Magnetic moments of Be4EuCo4 (P42/nmc)

The starting structure is that of YCo4B4 (P42/nmc), with Y replaced by Eu, and B replaced by Be.

Method
VASP relaxed the atoms and the lattice in PBE+U, with PBE PAW potentials (Be, Co, Eu), a 520 eV cutoff, Gaussian smearing of 0.1 eV, U = 6 eV on Eu f and 5×5×4 k-points along the computed cell's own vectors. The spins are collinear and spin–orbit coupling is left out, so no moment has an orbital part. An atom's moment is the part within a sphere round it, so the atoms' moments needn't add up to the cell's. In a test, such moments on V to Ni lay typically 0.2 to 0.4 μB from measured ordered moments. In a test, a search of spin orders like the one below ended with antiparallel spins for three in four known antiferromagnets, and with parallel ones for seven in eight ferromagnets.

Computing times, on virtual CPUs of a shared Intel Xeon server
Method | k-points | Work | Runs | Total CPU time
PBE+U (VASP) | 5×5×4 | 1 cell of 18 atoms, relaxed | 4 | 13 h
A total includes any relaxation, mostly from another method's geometry, and further runs for band edges, spin states, other properties or references, whose cells and meshes can differ.

The PBE+U formation energy is against the pure elements, each relaxed by the same method, and has no fitted corrections. In a test on known compounds, such values lay typically 0.05 eV per atom from measured enthalpies, and over 0.18 in one case of ten. It doesn't show whether the crystal is stable against other compounds.

Structure
The crystal is tetragonal (P42/nmc). Its 18-atom cell in JSON:
{"lattice_angstrom": [[5.2785, 0.0, 0.0], [0.0, 5.2785, 0.0], [0.0, 0.0, 7.5544]], "species": ["Be", "Be", "Be", "Be", "Be", "Be", "Be", "Be", "Co", "Co", "Co", "Co", "Co", "Co", "Co", "Co", "Eu", "Eu"], "fractional": [[0.8037, 0.5, 0.1845], [0.1963, 0.5, 0.1845], [0.0, 0.3037, 0.6845], [0.0, 0.6963, 0.6845], [0.6963, 0.0, 0.3155], [0.3037, 0.0, 0.3155], [0.5, 0.1963, 0.8155], [0.5, 0.8037, 0.8155], [0.2489, 0.5, 0.8901], [0.7511, 0.5, 0.8901], [0.0, 0.7489, 0.3901], [0.0, 0.2511, 0.3901], [0.2511, 0.0, 0.6099], [0.7489, 0.0, 0.6099], [0.5, 0.7511, 0.1099], [0.5, 0.2489, 0.1099], [0.0, 0.0, 0.0], [0.5, 0.5, 0.5]]}

Spin moments in μB, in the same order of atoms:
PBE+U: 0.04 0.04 0.04 0.04 0.04 0.04 0.04 0.04 −0.52 −0.52 −0.52 −0.52 −0.52 −0.52 −0.52 −0.52 6.65 6.65

Results
Property | Method and value
Net spin moment of the 18-atom cell | PBE+U gives 10.52 μB
Formation energy | PBE+U gives 0.002 eV/atom
Volume | PBE+U gives 11.69 Å³ per atom

In PBE+U the state given has antiparallel spins that don't cancel, and no gap or one of under 0.1 eV. Its spins started with sizes of 2.5 μB on Co and 7 μB on Eu. The crystal was first relaxed from a start with the spin of Eu opposed to those of the 3d metals, and one other pattern of signs was then tried at that geometry. The first state is the one given. The other had parallel spins, with a net moment of 16.67 μB for this cell, and lay 17 meV per atom of Co or Eu above it. An order that wasn't tried may lie lower. The relaxation kept the symmetry of the atoms and their starting spins. Any distortions of under 0.02 Å were then averaged out.